Crystal record: V2W2MoC4N (Cm)

This crystal was built from V2W2MoN5 (Cm; itself made from WN by substitution) by replacing 80% of the N by C in an ordered pattern.

Method
Structure relaxed by r2SCAN in our DFT code. Relaxed separately: the machine-learned potential SevenNet-l3i5.

Computing times, on virtual CPUs of a shared Intel Xeon (Granite Rapids) server
Method | k-points | One run
r2SCAN (our DFT code) | 11×6×11 | 2.7 min on 4 CPUs
r2SCAN (VASP) | 11×6×11 | not given
LAK (VASP) | 11×6×11 | not given
SevenNet-l3i5 | n/a | under 1 s on 1 CPU
One run is the wall time to compute the 10-atom cell from scratch, at fixed geometry with those k-points, plus any analysis of its bands, orbitals and charges, which differs between methods.

The formation energy's elemental references include diamond-cubic C. The density of states is a broadened average over interpolated bands, and can be 20% or more from the value at the Fermi level itself.

Properties
Formation energy (eV/atom): r2SCAN gives −0.377, SevenNet-l3i5 gives −0.368
Volume per atom (Å³): r2SCAN gives 9.82, SevenNet-l3i5 gives 9.92
Bulk modulus (GPa): SevenNet-l3i5 gives 381
Density of states within 0.4 eV of E_F (states/eV per atom): r2SCAN gives 0.41

It has no band gap in r2SCAN, and the states at the Fermi level are mainly V d and W d.

Stability
At 0 K, SevenNet-l3i5 finds no imaginary vibration in a supercell of 20 atoms. Its r2SCAN energy of mixing from V2W2MoN5 and V2W2MoC5 in the Cm structure is −70 meV/atom.

Structure
The crystal is monoclinic (Cm). Its primitive cell in extended XYZ format, in Å:
10
Lattice="0 2.8719 0 -0.5911 0 5.631 6.061 -1.4359 0.1007" pbc="T T T"
C 0.312 1.436 0.744
C 1.318 0 3.024
C 3.825 0 1.918
C 4.816 1.436 4.233
N 2.284 1.436 5.332
V 4.767 1.436 0.657
V 2.281 1.436 1.731
Mo -0.279 1.436 2.789
W 0.656 0 5.116
W 3.23 0 3.988